Relaxed structures: ScAu5

In ScAu5, one Au atom in 30 (next to 10 Au and 2 Sc) was replaced by Cu, Ga or Cd. All runs used one cell of 36 atoms, in which the atoms and the lattice relaxed.

Cu substituting for Au (next to 10 Au and 2 Sc) in ScAu5 (P-62m), 1 in 30, relaxed in r2SCAN:
{"group": "Amm2", "cell": {"a": 9.781, "b": 8.715, "c": 15.001}, "sites": [["Au", "2a", 0, 0, 0.1083], ["Au", "2a", 0, 0, 0.442], ["Au", "2a", 0, 0, 0.7746], ["Au", "2b", 0.5, 0, 0.4427], ["Au", "2b", 0.5, 0, 0.7804], ["Au", "4d", 0, 0.1637, 0.277], ["Au", "4d", 0, 0.1639, 0.9435], ["Au", "4d", 0, 0.1658, 0.6121], ["Au", "4e", 0.5, 0.1593, 0.957], ["Au", "4e", 0.5, 0.1634, 0.2791], ["Au", "4e", 0.5, 0.1647, 0.6141], ["Au", "8f", 0.2488, 0.166, 0.4987], ["Au", "8f", 0.2524, 0.1672, 0.8319], ["Au", "8f", 0.2576, 0.1634, 0.1639], ["Cu", "2b", 0.5, 0, 0.1182], ["Sc", "4c", 0.2485, 0, 0.9983], ["Sc", "4c", 0.2499, 0, 0.3314], ["Sc", "4c", 0.2504, 0, 0.6655]]}

Cu substituting for Au (next to 10 Au and 2 Sc) in ScAu5 (P-62m), 1 in 30, relaxed in PBEsol:
{"group": "Amm2", "cell": {"a": 9.636, "b": 8.637, "c": 14.887}, "sites": [["Au", "2a", 0, 0, 0.1097], ["Au", "2a", 0, 0, 0.4431], ["Au", "2a", 0, 0, 0.7758], ["Au", "2b", 0.5, 0, 0.4434], ["Au", "2b", 0.5, 0, 0.7792], ["Au", "4d", 0, 0.1648, 0.944], ["Au", "4d", 0, 0.1649, 0.2774], ["Au", "4d", 0, 0.1664, 0.612], ["Au", "4e", 0.5, 0.1606, 0.953], ["Au", "4e", 0.5, 0.1639, 0.2782], ["Au", "4e", 0.5, 0.1673, 0.6128], ["Au", "8f", 0.2494, 0.1663, 0.4991], ["Au", "8f", 0.2518, 0.1671, 0.8323], ["Au", "8f", 0.2559, 0.1638, 0.1646], ["Cu", "2b", 0.5, 0, 0.1168], ["Sc", "4c", 0.2494, 0, 0.9991], ["Sc", "4c", 0.25, 0, 0.332], ["Sc", "4c", 0.2505, 0, 0.6656]]}

Ga substituting for Au (next to 10 Au and 2 Sc) in ScAu5 (P-62m), 1 in 30, relaxed in r2SCAN:
{"group": "Amm2", "cell": {"a": 9.742, "b": 8.786, "c": 15.003}, "sites": [["Au", "2a", 0, 0, 0.106], ["Au", "2a", 0, 0, 0.4412], ["Au", "2a", 0, 0, 0.7749], ["Au", "2b", 0.5, 0, 0.4446], ["Au", "2b", 0.5, 0, 0.7827], ["Au", "4d", 0, 0.1617, 0.2745], ["Au", "4d", 0, 0.1656, 0.9425], ["Au", "4d", 0, 0.1658, 0.6123], ["Au", "4e", 0.5, 0.1588, 0.9592], ["Au", "4e", 0.5, 0.1603, 0.6151], ["Au", "4e", 0.5, 0.1687, 0.2854], ["Au", "8f", 0.2477, 0.1658, 0.4977], ["Au", "8f", 0.2492, 0.1676, 0.8308], ["Au", "8f", 0.2591, 0.164, 0.1626], ["Ga", "2b", 0.5, 0, 0.1257], ["Sc", "4c", 0.2465, 0, 0.9965], ["Sc", "4c", 0.2492, 0, 0.6649], ["Sc", "4c", 0.2497, 0, 0.3296]]}

Ga substituting for Au (next to 10 Au and 2 Sc) in ScAu5 (P-62m), 1 in 30, relaxed in PBEsol:
{"group": "Amm2", "cell": {"a": 9.618, "b": 8.697, "c": 14.89}, "sites": [["Au", "2a", 0, 0, 0.1079], ["Au", "2a", 0, 0, 0.4424], ["Au", "2a", 0, 0, 0.7758], ["Au", "2b", 0.5, 0, 0.4445], ["Au", "2b", 0.5, 0, 0.7817], ["Au", "4d", 0, 0.1636, 0.2755], ["Au", "4d", 0, 0.1662, 0.6118], ["Au", "4d", 0, 0.1662, 0.9429], ["Au", "4e", 0.5, 0.1602, 0.9557], ["Au", "4e", 0.5, 0.1626, 0.614], ["Au", "4e", 0.5, 0.1681, 0.2832], ["Au", "8f", 0.2485, 0.166, 0.4983], ["Au", "8f", 0.2496, 0.1674, 0.8313], ["Au", "8f", 0.2567, 0.1644, 0.1634], ["Ga", "2b", 0.5, 0, 0.1235], ["Sc", "4c", 0.2465, 0, 0.997], ["Sc", "4c", 0.2493, 0, 0.6653], ["Sc", "4c", 0.2496, 0, 0.3305]]}

Cd substituting for Au (next to 10 Au and 2 Sc) in ScAu5 (P-62m), 1 in 30, relaxed in r2SCAN:
{"group": "Amm2", "cell": {"a": 9.814, "b": 8.751, "c": 15.055}, "sites": [["Au", "2a", 0, 0, 0.2194], ["Au", "2a", 0, 0, 0.5532], ["Au", "2b", 0.5, 0, 0.2265], ["Au", "2b", 0.5, 0, 0.5599], ["Au", "2b", 0.5, 0, 0.8931], ["Au", "4d", 0, 0.1593, 0.0438], ["Au", "4d", 0, 0.1635, 0.3837], ["Au", "4d", 0, 0.169, 0.7123], ["Au", "4e", 0.5, 0.1639, 0.39], ["Au", "4e", 0.5, 0.1639, 0.7236], ["Au", "4e", 0.5, 0.1654, 0.0571], ["Au", "8f", 0.2501, 0.1658, 0.8364], ["Au", "8f", 0.2501, 0.1662, 0.5023], ["Au", "8f", 0.2504, 0.1666, 0.1693], ["Cd", "2a", 0, 0, 0.875], ["Sc", "4c", 0.2498, 0, 0.6699], ["Sc", "4c", 0.2501, 0, 0.3354], ["Sc", "4c", 0.2564, 0, 0.0045]]}

Cd substituting for Au (next to 10 Au and 2 Sc) in ScAu5 (P-62m), 1 in 30, relaxed in PBEsol:
{"group": "Amm2", "cell": {"a": 9.673, "b": 8.669, "c": 14.932}, "sites": [["Au", "2a", 0, 0, 0.1086], ["Au", "2a", 0, 0, 0.4417], ["Au", "2a", 0, 0, 0.7748], ["Au", "2b", 0.5, 0, 0.4456], ["Au", "2b", 0.5, 0, 0.7796], ["Au", "4d", 0, 0.165, 0.6103], ["Au", "4d", 0, 0.1651, 0.277], ["Au", "4d", 0, 0.1662, 0.9433], ["Au", "4e", 0.5, 0.161, 0.9523], ["Au", "4e", 0.5, 0.1645, 0.6143], ["Au", "4e", 0.5, 0.1685, 0.2844], ["Au", "8f", 0.2497, 0.1661, 0.1647], ["Au", "8f", 0.25, 0.1666, 0.8316], ["Au", "8f", 0.2501, 0.1664, 0.4986], ["Cd", "2b", 0.5, 0, 0.1212], ["Sc", "4c", 0.2435, 0, 0.9964], ["Sc", "4c", 0.2498, 0, 0.6652], ["Sc", "4c", 0.25, 0, 0.3312]]}
